Relaxed structures: Zn2HgS2Te

Hydrostatic pressure was applied to Zn2HgS2Te. The atoms and the lattice relaxed at each pressure.

Zn2HgS2Te (I-4m2), relaxed in HSE06 (VASP):
{"group": "I-4m2", "cell": {"a": 4.124, "c": 17.494}, "sites": [["Hg", "2a", 0, 0, 0], ["S", "4f", 0, 0.5, 0.5875], ["Te", "2c", 0, 0.5, 0.25], ["Zn", "4e", 0, 0, 0.342]]}

Zn2HgS2Te (I-4m2), at 1.5 GPa, relaxed in HSE06 (VASP):
{"group": "I-4m2", "cell": {"a": 4.091, "c": 17.353}, "sites": [["Hg", "2a", 0, 0, 0], ["S", "4f", 0, 0.5, 0.5876], ["Te", "2c", 0, 0.5, 0.25], ["Zn", "4e", 0, 0, 0.3421]]}

Zn2HgS2Te (I-4m2), at 1.5 GPa, relaxed in PBEsol (GPAW):
{"group": "I-4m2", "cell": {"a": 4.046, "c": 17.174}, "sites": [["Hg", "2a", 0, 0, 0], ["S", "4f", 0, 0.5, 0.5888], ["Te", "2c", 0, 0.5, 0.25], ["Zn", "4e", 0, 0, 0.3418]]}

Zn2HgS2Te (I-4m2), at 1.5 GPa, relaxed in r2SCAN (VASP):
{"group": "I-4m2", "cell": {"a": 4.077, "c": 17.31}, "sites": [["Hg", "2a", 0, 0, 0], ["S", "4f", 0, 0.5, 0.5888], ["Te", "2c", 0, 0.5, 0.25], ["Zn", "4e", 0, 0, 0.3418]]}

Zn2HgS2Te (I-4m2), at 3 GPa, relaxed in HSE06 (VASP):
{"group": "I-4m2", "cell": {"a": 4.062, "c": 17.225}, "sites": [["Hg", "2a", 0, 0, 0], ["S", "4f", 0, 0.5, 0.5877], ["Te", "2c", 0, 0.5, 0.25], ["Zn", "4e", 0, 0, 0.3422]]}

Zn2HgS2Te (I-4m2), at 3 GPa, relaxed in PBEsol (GPAW):
{"group": "I-4m2", "cell": {"a": 4.019, "c": 17.054}, "sites": [["Hg", "2a", 0, 0, 0], ["S", "4f", 0, 0.5, 0.589], ["Te", "2c", 0, 0.5, 0.25], ["Zn", "4e", 0, 0, 0.3419]]}

Zn2HgS2Te (I-4m2), at 3 GPa, relaxed in r2SCAN (VASP):
{"group": "I-4m2", "cell": {"a": 4.049, "c": 17.181}, "sites": [["Hg", "2a", 0, 0, 0], ["S", "4f", 0, 0.5, 0.5889], ["Te", "2c", 0, 0.5, 0.25], ["Zn", "4e", 0, 0, 0.3418]]}

Zn2HgS2Te (I-4m2), at 6 GPa, relaxed in HSE06 (VASP):
{"group": "I-4m2", "cell": {"a": 4.011, "c": 17.002}, "sites": [["Hg", "2a", 0, 0, 0], ["S", "4f", 0, 0.5, 0.588], ["Te", "2c", 0, 0.5, 0.25], ["Zn", "4e", 0, 0, 0.3424]]}

Zn2HgS2Te (I-4m2), at 6 GPa, relaxed in PBEsol (GPAW):
{"group": "I-4m2", "cell": {"a": 3.97, "c": 16.841}, "sites": [["Hg", "2a", 0, 0, 0], ["S", "4f", 0, 0.5, 0.5891], ["Te", "2c", 0, 0.5, 0.25], ["Zn", "4e", 0, 0, 0.3421]]}

Zn2HgS2Te (I-4m2), at 6 GPa, relaxed in r2SCAN (VASP):
{"group": "I-4m2", "cell": {"a": 4.001, "c": 16.946}, "sites": [["Hg", "2a", 0, 0, 0], ["S", "4f", 0, 0.5, 0.589], ["Te", "2c", 0, 0.5, 0.25], ["Zn", "4e", 0, 0, 0.3422]]}
